Relaxed structures: Ba4HfZrTi2O12

Biaxial strain was applied to Ba4HfZrTi2O12 in the (100) plane. Positive strain is tensile. Indices refer to the conventional cell of the ordered crystal (Amm2). The atoms and the rest of the lattice relaxed, so that the only stress is the imposed one.

Ba4HfZrTi2O12 (Amm2), -2% biaxial strain in the (100) plane, relaxed in PBE:
{"group": "Amm2", "cell": {"a": 8.27, "b": 8.099, "c": 8.248}, "sites": [["Ba", "8f", 0.259, 0.2499, 0.7095], ["Hf", "2a", 0, 0, 0.9631], ["O", "2a", 0, 0, 0.2138], ["O", "2a", 0, 0, 0.7149], ["O", "2b", 0.5, 0, 0.226], ["O", "2b", 0.5, 0, 0.7265], ["O", "4c", 0.2599, 0, 0.9677], ["O", "4c", 0.2614, 0, 0.4681], ["O", "4d", 0, 0.2497, 0.9652], ["O", "4e", 0.5, 0.2497, 0.968], ["Ti", "2b", 0.5, 0, 0.4482], ["Ti", "2b", 0.5, 0, 0.9485], ["Zr", "2a", 0, 0, 0.4631]]}

Ba4HfZrTi2O12 (Amm2), -1% biaxial strain in the (100) plane, relaxed in PBE:
{"group": "Amm2", "cell": {"a": 8.217, "b": 8.182, "c": 8.332}, "sites": [["Ba", "8f", 0.2589, 0.2499, 0.2915], ["Hf", "2a", 0, 0, 0.0371], ["O", "2a", 0, 0, 0.2847], ["O", "2a", 0, 0, 0.786], ["O", "2b", 0.5, 0, 0.2717], ["O", "2b", 0.5, 0, 0.7722], ["O", "4c", 0.26, 0, 0.0311], ["O", "4c", 0.2613, 0, 0.5306], ["O", "4d", 0, 0.2496, 0.0347], ["O", "4e", 0.5, 0.2498, 0.0327], ["Ti", "2b", 0.5, 0, 0.0532], ["Ti", "2b", 0.5, 0, 0.5535], ["Zr", "2a", 0, 0, 0.5372]]}

Ba4HfZrTi2O12 (Amm2), +1% biaxial strain in the (100) plane, relaxed in PBE:
{"group": "Amm2", "cell": {"a": 8.115, "b": 8.347, "c": 8.5}, "sites": [["Ba", "8f", 0.2586, 0.2497, 0.7056], ["Hf", "2a", 0, 0, 0.9619], ["O", "2a", 0, 0, 0.2152], ["O", "2a", 0, 0, 0.7167], ["O", "2b", 0.5, 0, 0.2311], ["O", "2b", 0.5, 0, 0.7317], ["O", "4c", 0.2603, 0, 0.972], ["O", "4c", 0.2613, 0, 0.4726], ["O", "4d", 0, 0.2495, 0.9661], ["O", "4e", 0.5, 0.25, 0.9655], ["Ti", "2b", 0.5, 0, 0.4433], ["Ti", "2b", 0.5, 0, 0.9438], ["Zr", "2a", 0, 0, 0.4616]]}

Ba4HfZrTi2O12 (Amm2), +2% biaxial strain in the (100) plane, relaxed in PBE:
{"group": "Amm2", "cell": {"a": 8.066, "b": 8.43, "c": 8.584}, "sites": [["Ba", "8f", 0.2584, 0.2497, 0.2966], ["Hf", "2a", 0, 0, 0.0394], ["O", "2a", 0, 0, 0.2819], ["O", "2a", 0, 0, 0.7837], ["O", "2b", 0.5, 0, 0.2665], ["O", "2b", 0.5, 0, 0.7672], ["O", "4c", 0.2605, 0, 0.0258], ["O", "4c", 0.2613, 0, 0.5253], ["O", "4d", 0, 0.2494, 0.0333], ["O", "4e", 0.5, 0.2499, 0.5354], ["Ti", "2b", 0.5, 0, 0.0575], ["Ti", "2b", 0.5, 0, 0.5581], ["Zr", "2a", 0, 0, 0.5399]]}

Ba4HfZrTi2O12 (Amm2), +2% biaxial strain in the (100) plane, other dimensions held, relaxed in PBE:
{"group": "Amm2", "cell": {"a": 8.165, "b": 8.43, "c": 8.584}, "sites": [["Ba", "8f", 0.2586, 0.2497, 0.2965], ["Hf", "2a", 0, 0, 0.0392], ["O", "2a", 0, 0, 0.2821], ["O", "2a", 0, 0, 0.7838], ["O", "2b", 0.5, 0, 0.266], ["O", "2b", 0.5, 0, 0.7666], ["O", "4c", 0.2603, 0, 0.0273], ["O", "4c", 0.2612, 0, 0.5269], ["O", "4d", 0, 0.2494, 0.0327], ["O", "4e", 0.5, 0.25, 0.0341], ["Ti", "2b", 0.5, 0, 0.0571], ["Ti", "2b", 0.5, 0, 0.5577], ["Zr", "2a", 0, 0, 0.5395]]}
